Relaxed structures: SnFBr

In SnFBr, a fraction x of the Sn atoms was replaced by Pb. Every composition used one cell of 12 atoms with 4 of these sites, and the atoms and the lattice relaxed.

SnFBr (P21/m), relaxed in rVV10 (our DFT code):
{"group": "P2_1/m", "cell": {"a": 6.133, "b": 4.434, "c": 6.336, "beta": 114.79}, "sites": [["Br", "2e", 0.3071, 0.25, 0.7167], ["F", "2e", 0.0529, 0.25, 0.1217], ["Sn", "2e", 0.1479, 0.75, 0.2769]]}

SnFBr (P21/m), relaxed in LDA (SIESTA):
{"group": "P2_1/m", "cell": {"a": 6.018, "b": 4.305, "c": 6.062, "beta": 115.17}, "sites": [["Br", "2e", 0.2982, 0.25, 0.7195], ["F", "2e", 0.0506, 0.25, 0.1252], ["Sn", "2e", 0.1627, 0.75, 0.2868]]}

Sn3PbF4Br4 (Cm), relaxed in r2SCAN+rVV10 (our DFT code):
{"group": "Cm", "cell": {"a": 12.452, "b": 8.739, "c": 6.685, "beta": 121.95}, "sites": [["Br", "2a", 0.1499, 0, 0.2819], ["Br", "2a", 0.1539, 0.5, 0.2831], ["Br", "4b", 0.0997, 0.2556, 0.7287], ["F", "2a", 0.3309, 0, 0.0422], ["F", "2a", 0.3395, 0.5, 0.0519], ["F", "4b", 0.4076, 0.2533, 0.9484], ["Pb", "2a", 0.4457, 0, 0.829], ["Sn", "2a", 0.433, 0.5, 0.8529], ["Sn", "4b", 0.3163, 0.2431, 0.1524]]}

SnPbF2Br2 (Pm), relaxed in rVV10 (our DFT code):
{"group": "Pm", "cell": {"a": 6.106, "b": 4.472, "c": 6.435, "beta": 114.89}, "sites": [["Br", "1a", 0.323, 0, 0.7064], ["Br", "1b", 0.655, 0.5, 0.2825], ["F", "1a", 0.0586, 0, 0.1152], ["F", "1b", 0.9474, 0.5, 0.869], ["Pb", "1b", 0.1551, 0.5, 0.2938], ["Sn", "1a", 0.8609, 0, 0.7331]]}

SnPbF2Br2 (Pm), relaxed in r2SCAN+rVV10 (our DFT code):
{"group": "Pm", "cell": {"a": 6.149, "b": 4.386, "c": 6.238, "beta": 111.1}, "sites": [["Br", "1a", 0.2738, 0, 0.6944], ["Br", "1b", 0.6928, 0.5, 0.2838], ["F", "1a", 0.0598, 0, 0.1125], ["F", "1b", 0.9576, 0.5, 0.8723], ["Pb", "1b", 0.162, 0.5, 0.2879], ["Sn", "1a", 0.854, 0, 0.7492]]}

SnPbF2Br2 (Pm), relaxed in LDA (SIESTA):
{"group": "Pm", "cell": {"a": 5.987, "b": 4.356, "c": 6.1, "beta": 113.12}, "sites": [["Br", "1a", 0.3121, 0, 0.7083], ["Br", "1b", 0.6696, 0.5, 0.2862], ["F", "1a", 0.0492, 0, 0.1179], ["F", "1b", 0.9555, 0.5, 0.8656], ["Pb", "1b", 0.1654, 0.5, 0.2962], ["Sn", "1a", 0.8482, 0, 0.7257]]}

PbFBr (P21/m), relaxed in rVV10 (our DFT code) (doubtful):
{"group": "P2_1/m", "cell": {"a": 6.147, "b": 4.529, "c": 6.611, "beta": 117.48}, "sites": [["Br", "2e", 0.3544, 0.75, 0.7075], ["F", "2e", 0.0558, 0.75, 0.1254], ["Pb", "2e", 0.1419, 0.25, 0.285]]}
